Relaxed structures: HgZnCl4

A uniaxial stress strained a sheet of HgZnCl4 in its plane, at right angles to a shortest lattice vector. Positive strain is tensile. The atoms and the rest of the lattice relaxed, so that the only stress is the imposed one.

A sheet of HgZnCl4, unstable to distortion according to a learned potential, relaxed in PBE (VASP) (doubtful):
6
Lattice="6.5415 0 0 0 3.8391 0 0 0 15.9241" pbc="T T F"
Cl 1.349 1.92 6.515
Cl 4.312 0 6.577
Hg 0 0 7.962
Zn 3.271 1.92 7.962
Cl 2.229 0 9.347
Cl 5.193 1.92 9.409

A sheet of HgZnCl4, +0.75% uniaxial strain in its plane, at right angles to a shortest lattice vector, relaxed in PBE (VASP) (doubtful):
6
Lattice="6.6005 0 0 0 3.7974 0 0 0 15.9241" pbc="T T F"
Cl 1.325 1.899 6.52
Cl 4.315 0 6.579
Hg 0 0 7.962
Zn 3.3 1.899 7.962
Cl 2.285 0 9.345
Cl 5.276 1.899 9.404

A sheet of HgZnCl4, +1.5% uniaxial strain in its plane, at right angles to a shortest lattice vector, relaxed in PBE (VASP) (doubtful):
6
Lattice="6.6496 0 0 0 3.7689 0 0 0 15.9241" pbc="T T F"
Cl 1.308 1.884 6.522
Cl 4.321 0 6.58
Hg 0 0 7.962
Zn 3.325 1.884 7.962
Cl 2.329 0 9.345
Cl 5.342 1.884 9.402

A sheet of HgZnCl4, +3% uniaxial strain in its plane, at right angles to a shortest lattice vector, relaxed in PBE (VASP) (doubtful):
6
Lattice="6.7479 0 0 0 3.7304 0 0 0 15.9241" pbc="T T F"
Cl 1.29 1.865 6.528
Cl 4.347 0 6.582
Hg 0 0 7.962
Zn 3.374 1.865 7.962
Cl 2.401 0 9.342
Cl 5.458 1.865 9.397

A sheet of HgZnCl4, +3% uniaxial strain in its plane, at right angles to a shortest lattice vector, other dimensions held, relaxed in PBE (VASP) (doubtful):
6
Lattice="6.7479 0 0 0 3.8212 0 0 0 15.9241" pbc="T T F"
Cl 4.376 0 6.598
Cl 1.319 1.911 6.555
Hg 0 0 7.962
Zn 3.374 1.911 7.962
Cl 2.371 0 9.326
Cl 5.429 1.911 9.369
